Crystal record: Sb2SeSI2 (Pmn21)

This crystal was modelled from SbSI (P21/m) by replacing 50% of the S by Se in an ordered pattern.

We optimised the atoms and lattice with plane-wave PBEsol in VASP, keeping the symmetry. We then ran G0W0@PBE (VASP) on the result. For comparison we relaxed it with the machine-learned potential SevenNet-0+D3(BJ).

Computing times, on virtual CPUs of a shared server
Method | k-points | One run
PBEsol (VASP) | 3×6×3 | 2.3 min on 1 CPU
r2SCAN (VASP) | 3×6×3 | 5.3 min on 1 CPU
PBEsol0 (VASP) | 2×3×2 | 6.5 min on 2 CPUs
G0W0@PBE (VASP) | 1×3×1 | 17 min on 12 CPUs
SevenNet-0+D3(BJ) | n/a | under 1 s on 1 CPU
One run is the wall time to compute the 12-atom cell from scratch, at fixed geometry with those k-points, plus any analysis of its bands, orbitals and charges, which differs between methods.

The G0W0@PBE k-mesh misses a band edge, which was reached by a step of 0.37 eV along the PBEsol bands. Spin-orbit coupling is left out of the properties listed below, though the crystal holds I. The formation energy's elemental references include the I2 molecule and the S8 molecule. In PBEsol, the valence edge lies off the points of symmetry and was only roughly located, which at times puts the hole mass 10% or more off.

The crystal is orthorhombic (Pmn21). Its primitive cell in extended XYZ format, in Å:
12
Lattice="9.4588 0 0.054 0 4.0747 0 -0.0582 0 10.2033" pbc="T T T"
Se 7.815 3.056 9.903
Se 3.11 1.019 5.464
S 6.146 3.056 5.017
S 1.444 1.019 0.128
Sb 0.744 3.056 8.71
Sb 3.962 3.056 3.758
Sb 8.705 1.019 1.416
Sb 5.485 1.019 6.631
I 0.607 3.056 3.294
I 4.15 3.056 8.585
I 8.89 1.019 6.795
I 5.345 1.019 1.842

At 0 K, SevenNet-0+D3(BJ) finds a vibration that is very soft or unstable.

Property | Method and value
Band gap (eV) | PBEsol gives 1.16, G0W0@PBE gives 1.84
Formation energy (eV/atom) | PBEsol gives −0.416, SevenNet-0+D3(BJ) gives −0.503
Volume per atom (Å³) | PBEsol gives 32.77, SevenNet-0+D3(BJ) gives 32.10
Harmonic-mean electron mass (m_e) | PBEsol gives 0.361
Harmonic-mean hole mass (m_e) | PBEsol gives 0.74

In PBEsol the gap is indirect; the conduction edge is mainly Sb p. The hybrid PBEsol0 in the program VASP disagrees on the band gap, giving 2.35 eV.